Magnetic moments of Gd2CoMnO6 (P21/c)

The starting structure is Materials Project mp-1224833.

Method
VASP relaxed the atoms and the lattice in PBE+U, with PBE PAW potentials (O, Mn_pv, Co, Gd), a 520 eV cutoff, Gaussian smearing of 0.05 eV, U = 3.9 eV on Mn d, U = 3.32 eV on Co d, U = 6 eV on Gd f and 5×4×3 k-points along the computed cell's own vectors. The spins are collinear and spin–orbit coupling is left out, so no moment has an orbital part. An atom's moment is the part within a sphere round it, so the atoms' moments needn't add up to the cell's. In a test, such moments on V to Ni lay typically 0.2 to 0.4 μB from measured ordered moments. In a test, a search of spin orders like the one below ended with antiparallel spins for three in four known antiferromagnets, and with parallel ones for seven in eight ferromagnets.

Computing times, on virtual CPUs of a shared Intel Xeon server
Method | k-points | Work | Runs | Total CPU time
PBE+U (VASP) | 5×4×3 | 1 cell of 20 atoms, relaxed | 11 | 61 h
A total includes any relaxation, mostly from another method's geometry, and further runs for band edges, spin states, other properties or references, whose cells and meshes can differ.

The PBE+U formation energy is against the pure elements, each relaxed by the same method but with no U on Mn or Co. It includes the fitted corrections of Wang et al. (2021) that the Materials Project uses: −0.687 eV for each O, −1.668 eV for each Mn and −1.638 eV for each Co. In a test on known compounds, such values lay typically 0.05 eV per atom from measured enthalpies, and over 0.18 in one case of ten. It doesn't show whether the crystal is stable against other compounds.

Structure
The crystal is monoclinic, P21/c (No. 14), with a = 5.358 Å, b = 5.646 Å, c = 9.322 Å, β = 124.9°. These and the sites are of the conventional cell, and the computed one has 20 atoms.

Element | Site | Position | Spin moment in PBE+U (μB)
O | 4e | 0.6417, 0.0322, 0.2427 | −0.02
O | 4e | 0.8430, 0.1909, 0.0496 | −0.02
O | 4e | 0.2586, 0.2104, 0.4458 | −0.02
Mn | 2b | 1/2, 0, 0 | 3.28
Co | 2c | 0, 0, 1/2 | 2.62
Gd | 4e | 0.2316, 0.9330, 0.2493 | 6.85

Results
Net spin moment of the 20-atom cell: PBE+U gives 40.00 μB
Formation energy: PBE+U gives −2.816 eV/atom
Volume: PBE+U gives 11.57 Å³ per atom

In PBE+U the state given has parallel spins, and a gap at the computed k-points. Its spins started with sizes of 5 μB on Mn, 4 μB on Co and 7 μB on Gd. The crystal was first relaxed from a start with parallel spins, and two other patterns of signs were then tried at that geometry. The first state is the one given. The nearest other had antiparallel spins that don't cancel, with a net moment of 16.00 μB for this cell, and lay 10 meV per atom of Co, Gd or Mn above it. An order that wasn't tried may lie lower. The same was done from low starting moments on Co, which ended 63 meV per atom higher, with up to 0.8 μB on Co. The relaxation kept the symmetry of the atoms and their starting spins. Any distortions of under 0.02 Å were then averaged out.

Experiment
The measured magnetic order is ferromagnetic (Moon et al., 2017).